Relaxed structures: TiTaW2

In TiTaW2, every W atom was replaced by Nb, Mo or Re. Each began in the structure of TiTaW2, and the atoms and the lattice relaxed within its symmetry.

TiTaNb2 (Pmmm), held on the lattice of TiTaW2, relaxed in PBEsol (Quantum ESPRESSO):
{"group": "Pmmm", "cell": {"a": 3.163, "b": 4.474, "c": 4.532}, "sites": [["Nb", "1f", 0.5, 0.5, 0], ["Nb", "1g", 0, 0.5, 0.5], ["Ta", "1a", 0, 0, 0], ["Ti", "1d", 0.5, 0, 0.5]]}
